Computed properties of LuNi4Cu3O12 (Im-3)

This crystal was built from YV4Cu3O12 (Im-3) by replacing Y by Lu, then replacing V by Ni.

Method
We optimised the atoms and lattice with plane-wave r2SCAN in our DFT code, keeping the symmetry. For comparison we relaxed it with PBEsol (our DFT code) and the machine-learned potential SevenNet-0.

Computing times, on virtual CPUs of a shared AMD EPYC server
Method | k-points | One run
r2SCAN (our DFT code) | 6×6×6 | 52 s on 1 CPU
r2SCAN (GPAW) | 6×6×6 | not given
PBEsol (our DFT code) | 6×6×6 | 36 s on 1 CPU
r2SCAN (our DFT code, second run) | 6×6×6 | 32 s on 1 CPU
HSE06 (VASP) | 3×3×3 | not given
SevenNet-0 | n/a | under 1 s on 1 CPU
PBEsol+DMFT (w2dynamics) | 8×8×8 | not given
One run is the wall time to compute the 20-atom cell from scratch, at fixed geometry with those k-points, plus any analysis of its bands, orbitals and charges, which differs between methods. DMFT's k-points and times are for primitive cells, which can have fewer atoms, and one run covers its bands and all the iterations of its loop.

The properties listed below are for a state with no moment on Ni. The density of states is a broadened average over interpolated bands, and can be 20% or more from the value at the Fermi level itself.

Structure
The crystal is cubic (Im-3). Its primitive cell in POSCAR format:
LuNi4Cu3O12
1.0
-3.5609 3.5609 3.5609
3.5609 -3.5609 3.5609
3.5609 3.5609 -3.5609
O Ni Cu Lu
12 4 3 1
Direct
0.1727 0.6979 0.8706
0.8273 0.3021 0.1294
0.8273 0.6979 0.5251
0.1727 0.3021 0.4749
0.3021 0.1294 0.8273
0.6979 0.8706 0.1727
0.3021 0.4749 0.1727
0.6979 0.5251 0.8273
0.4749 0.1727 0.3021
0.5251 0.8273 0.6979
0.1294 0.8273 0.3021
0.8706 0.1727 0.6979
0.5 0 0
0.5 0.5 0.5
0 0.5 0
0 0 0.5
0.5 0.5 0
0.5 0 0.5
0 0.5 0.5
0 0 0

Stability
At 0 K, PBEsol finds no imaginary vibration at the zone centre.

Properties
Property | r2SCAN | PBEsol | SevenNet-0
Formation energy (eV/atom) | −1.248 | −1.103 | n/a
Volume per atom (Å³) | 9.03 | 9.00 | 9.69
Bulk modulus (GPa) | n/a | 231 | 125
Density of states within 0.4 eV of E_F (states/eV per atom) | 0.44 | 0.49 | n/a

It has no band gap in r2SCAN, and the states at the Fermi level are mainly Ni d and O p. The hybrid HSE06 in our DFT code has no result, as its electronic state failed the program's own checks. The hybrid HISS in our DFT code has no result, as its electronic state failed the program's own checks. Dynamical mean-field theory (PBEsol+DMFT in w2dynamics; U = 9.4 eV and J = 0.98 eV on Cu d; U = 8.9 eV and J = 0.93 eV on Ni d; a static U of 8 eV on O p; no 4f states) describes the paramagnet at 600 K. Such results depend on U and J, and some true Mott insulators stay metals. The paramagnet is a Fermi liquid. It has a mass enhancement of 1.8 and no large unscreened d moment.